Computed properties of W2TiAl (P42/mmc)

W2TiAl was built from W2MoAl (P42/mmc) by replacing Mo by Ti.

Structure relaxed by r2SCAN in our DFT code. Relaxed separately: PBEsol (our DFT code).

Computing times, on virtual CPUs of a shared AMD EPYC server
Method | k-points | One run
r2SCAN (our DFT code) | 7×7×7 | 40 s on 1 CPU
PBEsol (our DFT code) | 7×7×7 | 22 s on 1 CPU
SCAN (GPAW) | 7×7×7 | not given
TM (VASP) | 7×7×7 | not given
HSE06 (our DFT code) | 6×6×6 | 58 s on 4 CPUs
HISS (our DFT code) | 6×6×6 | 56 s on 4 CPUs
PBEsol+DMFT (w2dynamics) | 8×8×8 | not given
One run is the wall time to compute the 8-atom cell from scratch, at fixed geometry with those k-points, plus any analysis of its bands, orbitals and charges, which differs between methods. DMFT's k-points and times are for primitive cells, which can have fewer atoms, and one run covers its bands and all the iterations of its loop.

The resistivity is only the part that phonons cause in a perfect, ordered crystal, by the Boltzmann equation with harmonic phonons and no thermal expansion. In tests, half of 74 compounds measured 1.1 to 2 times r2SCAN's value, or 1.2 to 2.1 times PBEsol's, in part from their defects. A quarter measured more, carbides often several times as much, and a few about a third less than was computed. Spin-orbit coupling is left out, and can matter with W: in tests with Ta, W, Re, Ir and Pt, leaving it out put the resistivity 4 to 36% low. With a mean free path under about 3 nm a real metal's resistivity begins to saturate. That is left out, and may be why PBEsol puts titanium's and vanadium's about 25% high. Vanadium's is 60% high in r2SCAN, which makes its coupling too strong. The mean over directions is the inverse of the mean conductivity, and is near a polycrystal's value.

Formation energy (eV/atom): r2SCAN gives −0.138, PBEsol gives −0.133
Volume per atom (Å³): r2SCAN gives 15.52, PBEsol gives 15.30
Resistivity from phonons at 300 K (mean over directions), in μΩ cm: r2SCAN gives 78.8, PBEsol gives 67.5
Bulk modulus (GPa): PBEsol gives 215

It has no band gap in r2SCAN, and the states at the Fermi level are mainly W d and Ti d. It has none in HSE06 or HISS either. Dynamical mean-field theory (PBEsol+DMFT in w2dynamics; U = 3.7 eV and J = 0.57 eV on Ti d) describes the paramagnet at 600 K. Such results depend on U and J. The paramagnet is a Fermi liquid. It has a mass enhancement of 1.1 and no large unscreened d moment.

At 0 K, r2SCAN finds no imaginary vibration in a supercell of 96 atoms.

The crystal is tetragonal (P42/mmc). Its primitive cell in POSCAR format:
W2TiAl
1.0
5.0383 0 0
0 5.0383 0
0 0 4.8916
Al Ti W
2 2 4
Direct
0 0.5 0
0.5 0 0.5
0.5 0.5 0.25
0.5 0.5 0.75
0.2501 0 0
0.7499 0 0
0 0.2501 0.5
0 0.7499 0.5